Monoclinic SrCuNiP2 from first principles

This crystal was modelled from SrCuNiP2 (I-4m2) by rearranging the Ni and Cu atoms into a pattern of space group C2.

Method
VASP relaxed the cell in r2SCAN, with PBE PAW potentials (P, Ni, Cu, Sr_sv), a 500 eV cutoff, Gaussian smearing of 0.1 eV. A copy was also relaxed with PBEsol (VASP) and the machine-learned potential PET-OMat-S.

Computing times, on virtual CPUs of a shared Intel Xeon server
Method | k-points | One run
r2SCAN (VASP) | 7×7×7 | not given
r2SCAN (GPAW) | 7×7×7 | 61 min on 8 CPUs
PBEsol (VASP) | 7×7×7 | not given
PET-OMat-S | n/a | under 1 s on 1 CPU
One run is the wall time to compute the 15-atom cell from scratch, at fixed geometry with those k-points, plus any analysis of its bands, orbitals and charges, which differs between methods.

The properties listed below are for a state with no moment on Ni. The formation energy's elemental references include orthorhombic P. The density of states is a broadened average over interpolated bands, and can be 20% or more from the value at the Fermi level itself. The k-mesh alone can make changes of about 3% in the density of states, so its trend here is hardly resolved.

Structure
The crystal is monoclinic (C2). Its primitive cell in fractional coordinates:
a, b, c = 5.618, 5.623, 9.06 Å; α, β, γ = 80.72°, 99.26°, 61.25°
P 0.0352 0.7131 0.3228
P 0.3683 0.3746 0.0055
P 0.7168 0.034 0.6717
P 0.6372 0.62 0.0055
P 0.9548 0.2943 0.6717
P 0.2876 0.9641 0.3228
Ni 0.5821 0.9179 0.1642
Ni 0.9192 0.5808 0.8384
Ni 0.0826 0.4174 0.1651
Cu 0.2487 0.2513 0.4974
Cu 0.4189 0.0811 0.8379
Cu 0.7486 0.7514 0.4972
Sr 0.9997 0.0003 0.9994
Sr 0.3334 0.6666 0.6667
Sr 0.6669 0.3331 0.3338

Properties
Formation energy (eV/atom): r2SCAN gives −0.741, PBEsol gives −0.737, PET-OMat-S gives −0.681
Volume per atom (Å³): r2SCAN gives 15.87, PBEsol gives 15.42, PET-OMat-S gives 16.05
Bulk modulus (GPa): PET-OMat-S gives 88
Density of states within 0.4 eV of E_F (states/eV per atom): r2SCAN gives 0.33, PBEsol gives 0.33

It has no band gap in r2SCAN.

Stability
At 0 K, PET-OMat-S finds no imaginary vibration in a supercell of 60 atoms.